Relaxed structures: MgHg3SSe2Te

Biaxial strain was applied to MgHg3SSe2Te in the (100) plane. Positive strain is tensile. Indices refer to the conventional cell of the ordered crystal (Cm). On the tetragonal axes of the simpler crystal in which Mg and Hg aren't told apart, (100) is of the type {112}. The atoms and the rest of the lattice relaxed, so that the only stress is the imposed one.

MgHg3SSe2Te (Cm), relaxed in r2SCAN (our DFT code):
{"group": "Cm", "cell": {"a": 8.722, "b": 8.707, "c": 7.515, "beta": 125.12}, "sites": [["Hg", "2a", 0.3584, 0.5, 0.244], ["Hg", "4b", 0.3671, 0.2356, 0.7478], ["Mg", "2a", 0.4078, 0, 0.2602], ["S", "2a", 0.4967, 0, 0.0052], ["Se", "4b", 0.494, 0.2447, 0.4936], ["Te", "2a", 0.0148, 0, 0.0077]]}

MgHg3SSe2Te (Cm), relaxed in PBEsol (our DFT code):
{"group": "Cm", "cell": {"a": 8.655, "b": 8.654, "c": 7.473, "beta": 125.3}, "sites": [["Hg", "2a", 0.3584, 0.5, 0.2447], ["Hg", "4b", 0.3671, 0.2359, 0.7481], ["Mg", "2a", 0.4099, 0, 0.2603], ["S", "2a", 0.497, 0, 0.0018], ["Se", "4b", 0.4933, 0.2462, 0.4946], ["Te", "2a", 0.0139, 0, 0.0079]]}

MgHg3SSe2Te (Cm), relaxed in HSE06 (VASP):
{"group": "Cm", "cell": {"a": 8.721, "b": 8.706, "c": 7.523, "beta": 125.17}, "sites": [["Hg", "2a", 0.3585, 0.5, 0.2454], ["Hg", "4b", 0.3684, 0.2364, 0.7479], ["Mg", "2a", 0.4062, 0, 0.2589], ["S", "2a", 0.4961, 0, 0.0045], ["Se", "4b", 0.4945, 0.2447, 0.4938], ["Te", "2a", 0.0132, 0, 0.0078]]}

MgHg3SSe2Te (Cm), -2.4% biaxial strain in the (100) plane, relaxed in r2SCAN (our DFT code):
{"group": "Cm", "cell": {"a": 8.786, "b": 8.499, "c": 7.335, "beta": 123.95}, "sites": [["Hg", "2a", 0.3516, 0.5, 0.2362], ["Hg", "4b", 0.3591, 0.2375, 0.7443], ["Mg", "2a", 0.4082, 0, 0.2602], ["S", "2a", 0.0022, 0.5, 0.007], ["Se", "4b", 0.4982, 0.2458, 0.4974], ["Te", "2a", 0.0234, 0, 0.0131]]}

MgHg3SSe2Te (Cm), -2.4% biaxial strain in the (100) plane, relaxed in PBEsol (our DFT code):
{"group": "Cm", "cell": {"a": 8.725, "b": 8.447, "c": 7.294, "beta": 124.09}, "sites": [["Hg", "2a", 0.3515, 0.5, 0.2384], ["Hg", "4b", 0.3601, 0.2373, 0.7444], ["Mg", "2a", 0.4081, 0, 0.2587], ["S", "2a", 0.0025, 0.5, 0.004], ["Se", "4b", 0.4982, 0.2471, 0.4984], ["Te", "2a", 0.0214, 0, 0.0132]]}

MgHg3SSe2Te (Cm), -2.4% biaxial strain in the (100) plane, relaxed in HSE06 (VASP):
{"group": "Cm", "cell": {"a": 8.776, "b": 8.497, "c": 7.343, "beta": 124.04}, "sites": [["Hg", "2a", 0.3517, 0.5, 0.2393], ["Hg", "4b", 0.3622, 0.2377, 0.7444], ["Mg", "2a", 0.4052, 0, 0.258], ["S", "2a", 0.0008, 0.5, 0.0065], ["Se", "4b", 0.4989, 0.2454, 0.4972], ["Te", "2a", 0.0202, 0, 0.0128]]}

MgHg3SSe2Te (Cm), -1.2% biaxial strain in the (100) plane, relaxed in r2SCAN (our DFT code):
{"group": "Cm", "cell": {"a": 8.752, "b": 8.604, "c": 7.425, "beta": 124.53}, "sites": [["Hg", "2a", 0.3547, 0.5, 0.2401], ["Hg", "4b", 0.3634, 0.2365, 0.746], ["Mg", "2a", 0.4079, 0, 0.2604], ["S", "2a", 0.4992, 0, 0.0062], ["Se", "4b", 0.4963, 0.2452, 0.4955], ["Te", "2a", 0.0188, 0, 0.0103]]}

MgHg3SSe2Te (Cm), -1.2% biaxial strain in the (100) plane, relaxed in PBEsol (our DFT code):
{"group": "Cm", "cell": {"a": 8.688, "b": 8.55, "c": 7.384, "beta": 124.69}, "sites": [["Hg", "2a", 0.3546, 0.5, 0.2413], ["Hg", "4b", 0.3639, 0.2365, 0.7462], ["Mg", "2a", 0.4088, 0, 0.2598], ["S", "2a", 0.4995, 0, 0.0031], ["Se", "4b", 0.4959, 0.2467, 0.4965], ["Te", "2a", 0.0175, 0, 0.0105]]}

MgHg3SSe2Te (Cm), -1.2% biaxial strain in the (100) plane, relaxed in HSE06 (VASP):
{"group": "Cm", "cell": {"a": 8.746, "b": 8.602, "c": 7.433, "beta": 124.59}, "sites": [["Hg", "2a", 0.355, 0.5, 0.2425], ["Hg", "4b", 0.3655, 0.237, 0.7462], ["Mg", "2a", 0.4056, 0, 0.2585], ["S", "2a", 0.4983, 0, 0.0055], ["Se", "4b", 0.4967, 0.245, 0.4954], ["Te", "2a", 0.0166, 0, 0.0103]]}

MgHg3SSe2Te (Cm), +1.2% biaxial strain in the (100) plane, relaxed in r2SCAN (our DFT code):
{"group": "Cm", "cell": {"a": 8.693, "b": 8.813, "c": 7.498, "beta": 124.56}, "sites": [["Hg", "2a", 0.3848, 0, 0.2471], ["Hg", "4b", 0.3794, 0.2348, 0.7496], ["Mg", "2a", 0.3523, 0.5, 0.2606], ["S", "2a", 0.0098, 0.5, 0.0043], ["Se", "4b", 0.0002, 0.2444, 0.4919], ["Te", "2a", 0.4939, 0.5, 0.0049]]}

MgHg3SSe2Te (Cm), +1.2% biaxial strain in the (100) plane, relaxed in PBEsol (our DFT code):
{"group": "Cm", "cell": {"a": 8.624, "b": 8.758, "c": 7.423, "beta": 124.37}, "sites": [["Hg", "2a", 0.1145, 0.5, 0.7525], ["Hg", "4b", 0.1201, 0.2646, 0.2501], ["Mg", "2a", 0.15, 0, 0.739], ["S", "2a", 0.4941, 0, 0.9995], ["Se", "4b", 0.4981, 0.254, 0.5072], ["Te", "2a", 0.0051, 0, 0.9945]]}

MgHg3SSe2Te (Cm), +1.2% biaxial strain in the (100) plane, relaxed in HSE06 (VASP):
{"group": "Cm", "cell": {"a": 8.698, "b": 8.81, "c": 7.501, "beta": 124.52}, "sites": [["Hg", "2a", 0.114, 0.5, 0.752], ["Hg", "4b", 0.1214, 0.2642, 0.2504], ["Mg", "2a", 0.1478, 0, 0.7407], ["S", "2a", 0.4908, 0, 0.9966], ["Se", "4b", 0.5, 0.2555, 0.5077], ["Te", "2a", 0.0047, 0, 0.9945]]}

MgHg3SSe2Te (Cm), +2.4% biaxial strain in the (100) plane, relaxed in r2SCAN (our DFT code):
{"group": "Cm", "cell": {"a": 8.668, "b": 8.917, "c": 7.441, "beta": 123.55}, "sites": [["Hg", "2a", 0.1166, 0.5, 0.7505], ["Hg", "4b", 0.1212, 0.266, 0.2487], ["Mg", "2a", 0.1481, 0, 0.7386], ["S", "2a", 0.4893, 0, 0.9966], ["Se", "4b", 0.499, 0.2558, 0.5097], ["Te", "2a", 0.0055, 0, 0.9975]]}

MgHg3SSe2Te (Cm), +2.4% biaxial strain in the (100) plane, relaxed in PBEsol (our DFT code):
{"group": "Cm", "cell": {"a": 8.598, "b": 8.862, "c": 7.367, "beta": 123.34}, "sites": [["Hg", "2a", 0.1156, 0.5, 0.7502], ["Hg", "4b", 0.1207, 0.2651, 0.2483], ["Mg", "2a", 0.1505, 0, 0.7381], ["S", "2a", 0.4934, 0, 0.0007], ["Se", "4b", 0.4973, 0.2541, 0.5089], ["Te", "2a", 0.0045, 0, 0.9967]]}

MgHg3SSe2Te (Cm), +2.4% biaxial strain in the (100) plane, relaxed in HSE06 (VASP):
{"group": "Cm", "cell": {"a": 8.679, "b": 8.915, "c": 7.451, "beta": 123.56}, "sites": [["Hg", "2a", 0.3847, 0, 0.2501], ["Hg", "4b", 0.3782, 0.2354, 0.7512], ["Mg", "2a", 0.3517, 0.5, 0.2599], ["S", "2a", 0.0098, 0.5, 0.0024], ["Se", "4b", 0.0008, 0.2444, 0.4909], ["Te", "2a", 0.4958, 0.5, 0.0035]]}

MgHg3SSe2Te (Cm), +2.4% biaxial strain in the (100) plane, other dimensions held, relaxed in r2SCAN (our DFT code):
{"group": "Cm", "cell": {"a": 8.791, "b": 8.917, "c": 7.578, "beta": 124.51}, "sites": [["Hg", "2a", 0.3853, 0, 0.2471], ["Hg", "4b", 0.3788, 0.2352, 0.7496], ["Mg", "2a", 0.3526, 0.5, 0.26], ["S", "2a", 0.01, 0.5, 0.0045], ["Se", "4b", 0.4997, 0.2554, 0.4923], ["Te", "2a", 0.4952, 0.5, 0.0047]]}

MgHg3SSe2Te (Cm), +2.4% biaxial strain in the (100) plane, other dimensions held, relaxed in PBEsol (our DFT code):
{"group": "Cm", "cell": {"a": 8.725, "b": 8.862, "c": 7.503, "beta": 124.34}, "sites": [["Hg", "2a", 0.3865, 0, 0.2481], ["Hg", "4b", 0.3787, 0.2355, 0.7498], ["Mg", "2a", 0.3509, 0.5, 0.2597], ["S", "2a", 0.0062, 0.5, 0.0009], ["Se", "4b", 0.0013, 0.2463, 0.4935], ["Te", "2a", 0.4965, 0.5, 0.0046]]}

MgHg3SSe2Te (Cm), +2.4% biaxial strain in the (100) plane, other dimensions held, relaxed in HSE06 (VASP):
{"group": "Cm", "cell": {"a": 8.791, "b": 8.915, "c": 7.574, "beta": 124.43}, "sites": [["Hg", "2a", 0.3859, 0, 0.2481], ["Hg", "4b", 0.3783, 0.2361, 0.7497], ["Mg", "2a", 0.3524, 0.5, 0.2587], ["S", "2a", 0.0092, 0.5, 0.0037], ["Se", "4b", 0.4998, 0.2552, 0.4927], ["Te", "2a", 0.4961, 0.5, 0.0049]]}
